NbMoCN (C2)

NbMoCN was modelled from WMoCN (C2; itself made from WN by substitution) by replacing W by Nb.

How was it computed?
We optimised the atoms and lattice with plane-wave PBEsol in GPAW, keeping the symmetry. For comparison we relaxed it with the machine-learned potential PET-OMat-S, r2SCAN (VASP) and PBE (VASP).

Computing times, on virtual CPUs of a shared server
Method | k-points | One run
PBEsol (GPAW) | 9×9×7 | 4.1 min on 8 CPUs
PBE (VASP) | 9×9×7 | not given
r2SCAN (VASP) | 9×9×7 | not given
PET-OMat-S | n/a | under 1 s on 1 CPU
One run is the wall time to compute the 8-atom cell from scratch, at fixed geometry with those k-points, plus any analysis of its bands, orbitals and charges, which differs between methods.

The formation energy's elemental references include diamond-cubic C. The density of states is a broadened average over interpolated bands, and can be 20% or more from the value at the Fermi level itself.

Where are the atoms?
The crystal is monoclinic (C2). Its primitive cell in POSCAR format:
NbMoCN
1.0
3.1777 -2.5239 -0.0556
3.1777 2.5239 -0.0556
-2.5856 0 5.236
C N Mo Nb
2 2 2 2
Direct
0.1585 0.8327 0.244
0.1673 0.8415 0.756
0.6687 0.3313 0.5
0.672 0.328 0
0.2488 0.2491 0.1235
0.7509 0.7512 0.8765
0.2514 0.2508 0.6265
0.7492 0.7486 0.3735

What is known of its stability?
At 0 K, local-orbital AM05 in the program SIESTA finds no imaginary vibration at the zone centre.

What does the calculation predict?
Formation energy (eV/atom): PBEsol gives −0.711, PET-OMat-S gives −0.587, PBE gives −0.556
Volume per atom (Å³): PBEsol gives 10.41, PET-OMat-S gives 10.82, r2SCAN gives 10.76, PBE gives 10.80
Bulk modulus (GPa): PET-OMat-S gives 328
Density of states at E_F (states/eV per atom): PBEsol gives 0.17, r2SCAN gives 0.15, PBE gives 0.17
Highest phonon at Γ (cm⁻¹): PET-OMat-S gives 644

It has no band gap in PBEsol, and the states at the Fermi level are mainly Mo d and Nb d.